Relaxed structures: Ca6SnGeO2

One point defect at a time was put into Ca6SnGeO2: Ca vacancy; Sn interstitial. The perfect cell has 30 atoms. Its lattice was held, and the atoms relaxed.

A neutral Ca vacancy in Ca6SnGeO2 (Fm-3m), 30-atom cell, relaxed in PBEsol (VASP):
{"group": "C2/m", "cell": {"a": 9.46, "b": 9.46, "c": 14.957, "beta": 108.43}, "sites": [["Ca", "2d", 0, 0.5, 0.5], ["Ca", "4e", 0.25, 0.25, 0], ["Ca", "4f", 0.25, 0.25, 0.5], ["Ca", "4i", 0.1644, 0.5, 0.8276], ["Ca", "4i", 0.1715, 0, 0.8369], ["Ca", "8j", 0.0761, 0.2271, 0.658], ["Ca", "8j", 0.0849, 0.2482, 0.17], ["Ge", "2b", 0, 0.5, 0], ["Ge", "4i", 0.1704, 0, 0.3258], ["O", "4h", 0, 0.2638, 0.5], ["O", "8j", 0.1668, 0.2477, 0.8334], ["Sn", "2a", 0, 0, 0], ["Sn", "4i", 0.1591, 0.5, 0.3309]]}

A neutral Sn interstitial in Ca6SnGeO2 (Fm-3m), 30-atom cell, relaxed in PBEsol (VASP):
31
Lattice="0 -4.7299 4.7299 0 4.7299 4.7299 -14.1898 -4.7299 0" pbc="T T T"
Ca -11.931 -4.825 1.927
O -11.678 -2.462 2.228
Ca -9.421 -2.35 2.238
Ca -4.792 -2.266 2.328
Ca -7.109 -4.701 2.394
O -7.082 -2.34 2.359
O -2.48 -2.18 2.365
Ca -2.506 0.173 2.404
Ca -0.055 -2.216 2.588
Ca -11.673 -6.789 4.73
Ge -9.21 -4.867 4.73
Sn -4.788 -4.631 4.73
Sn -0.446 -4.222 4.73
Ca -11.3 -2.928 4.73
Ca -7.114 -2.33 4.73
Ca -2.652 -2.124 4.73
Ge -13.661 -1.81 4.73
Sn -9.394 -0.07 4.73
Ge -4.789 0.108 4.73
Sn -0.035 0.169 4.73
Ca -7.042 2.344 4.73
Ca -2.442 2.54 4.73
Ca -0.055 -2.216 6.872
Ca -7.109 -4.701 7.065
O -7.082 -2.34 7.1
Ca -4.792 -2.266 7.132
O -2.48 -2.18 7.095
Ca -2.506 0.173 7.056
O -11.678 -2.462 7.232
Ca -9.421 -2.35 7.222
Ca -11.931 -4.825 7.532
